Relaxed structures: MoSeTe

The crystal structure of MoSeTe was changed from P1 to C2/m or P-3m1. The composition was held, and the atoms and the lattice relaxed within each structure's symmetry.

MoSeTe (P1), relaxed in r2SCAN+D3(BJ) (VASP):
12
Lattice="0.0061 -6.7569 0.0027 2.238 -3.3783 -5.7099 5.1301 -1.696 5.6445" pbc="T T T"
Te 3.025 -8.448 -4.123
Se 3.212 -5.078 -4.02
Mo 4.43 -8.457 -1.802
Mo 4.437 -5.062 -1.803
Se 2.627 -6.763 -0.95
Se 2.61 -3.381 -0.947
Te 4.947 -8.44 0.946
Te 4.928 -5.078 0.95
Mo 2.838 -6.78 1.724
Mo 2.852 -3.363 1.722
Se 4.06 -6.756 3.915
Te 4.279 -3.381 4.011

MoSeTe (P1), relaxed in rev-vdW-DF2 (Quantum ESPRESSO):
12
Lattice="0.0064 -6.7714 0.0028 2.2519 -3.3856 -5.727 5.1164 -1.7 5.6437" pbc="T T T"
Te 3.003 -8.467 -4.151
Se 3.201 -5.088 -4.037
Mo 4.439 -8.476 -1.82
Mo 4.444 -5.073 -1.82
Se 2.628 -6.779 -0.96
Se 2.61 -3.387 -0.958
Te 4.953 -8.459 0.943
Te 4.931 -5.089 0.947
Mo 2.828 -6.797 1.72
Mo 2.841 -3.368 1.719
Se 4.068 -6.772 3.914
Te 4.303 -3.387 4.019

MoSeTe (C2/m), relaxed in r2SCAN+D3(BJ) (VASP):
{"group": "C2/m", "cell": {"a": 14.786, "b": 3.334, "c": 6.279, "beta": 114.68}, "sites": [["Mo", "4i", 0.2428, 0, 0.171], ["Se", "4i", 0.1128, 0.5, 0.9436], ["Te", "4i", 0.1359, 0, 0.455]]}

MoSeTe (C2/m), relaxed in rev-vdW-DF2 (Quantum ESPRESSO):
{"group": "C2/m", "cell": {"a": 14.82, "b": 3.323, "c": 6.31, "beta": 114.52}, "sites": [["Mo", "4i", 0.2427, 0, 0.1706], ["Se", "4i", 0.112, 0.5, 0.9423], ["Te", "4i", 0.1349, 0, 0.454]]}

MoSeTe (P-3m1), relaxed in rev-vdW-DF2 (Quantum ESPRESSO):
{"group": "P-3m1", "cell": {"a": 3.422, "c": 27.198}, "sites": [["Mo", "2d", "1/3", "2/3", 0.1181], ["Mo", "2d", "1/3", "2/3", 0.632], ["Se", "2d", "1/3", "2/3", 0.8217], ["Se", "2d", "1/3", "2/3", 0.9419], ["Te", "2d", "1/3", "2/3", 0.2994], ["Te", "2d", "1/3", "2/3", 0.4367]]}
